Crystal record: Ti2V4CN5 (P3m1)

Ti2V4CN5 was derived from Ti2W4CN5 (P3m1; itself made from WN by substitution) by replacing W by V.

r2SCAN: meta-GGA DFT (our DFT code), gave the structure
HSE06: hybrid DFT (our DFT code), relaxed for itself
PBEsol: plane-wave DFT (our DFT code), relaxed for itself

Computing times, on virtual CPUs of a shared Intel Xeon server
Method | k-points | One run
r2SCAN (our DFT code) | 13×13×2 | 71 s on 2 CPUs
r2SCAN (VASP) | 13×13×2 | not given
PBEsol (our DFT code) | 13×13×2 | 75 s on 2 CPUs
TM (VASP) | 13×13×2 | not given
HSE06 (our DFT code) | 12×12×2 | 2.6 min on 8 CPUs
PBEsol+DMFT (w2dynamics) | 16×16×2 | not given
One run is the wall time to compute the 12-atom cell from scratch, at fixed geometry with those k-points, plus any analysis of its bands, orbitals and charges, which differs between methods. DMFT's k-points and times are for primitive cells, which can have fewer atoms, and one run covers its bands and all the iterations of its loop.

r2SCAN tends to overstate a metal's moments. The formation energy's elemental references include diamond-cubic C. HSE06 tends to make a metal's bands too wide and its moments too large, so a GGA is often nearer to measurement. The density of states is a broadened average over interpolated bands, and can be 20% or more from the value at the Fermi level itself. Bulk Ti2V4CN5 was computed with parallel spins. At its relaxed geometry under PBEsol, one antiparallel start ends within 15 meV per magnetic atom, so the true order is left open. That test may not hold for r2SCAN, which finds much larger moments.

The crystal is trigonal (P3m1). Its primitive cell in extended XYZ format, in Å:
12
Lattice="2.7963 0 0 -1.3982 2.4217 0 0 0 15.9955" pbc="T T T"
C 0 0 5.403
N 0 0 15.953
N 0 0 2.536
N 0 0 8.006
N 0 0 10.763
N 0 0 13.349
Ti 0 1.614 3.972
Ti 0 1.614 9.351
V 0 1.614 1.283
V 0 1.614 6.67
V 0 1.614 12.032
V 0 1.614 14.653

At 0 K, the machine-learned potential PET-OMat-S finds no imaginary vibration in a supercell of 48 atoms.

Formation energy (eV/atom): r2SCAN gives −1.207, HSE06 gives −1.157, PBEsol gives −1.196
Spin moment per atom (μB): r2SCAN gives 0.18, HSE06 gives 0.23, PBEsol gives 0.13
Volume per atom (Å³): r2SCAN gives 9.03, HSE06 gives 8.86, PBEsol gives 8.85
Density of states within 0.4 eV of E_F (states/eV per atom): r2SCAN gives 0.37, HSE06 gives 0.16, PBEsol gives 0.50

It has no band gap in r2SCAN, and the states at the Fermi level are mainly V d and Ti d. It has none in HSE06 either. Dynamical mean-field theory (PBEsol+DMFT in w2dynamics; U = 4.6 eV and J = 0.57 eV on Ti d; U = 5.8 eV and J = 0.64 eV on V d; a static U of 6 eV on N p) describes the paramagnet at 600 K. Such results depend on U and J, and some true Mott insulators stay metals. The paramagnet is a Fermi liquid. It has a mass enhancement of 1.3 and no large unscreened d moment.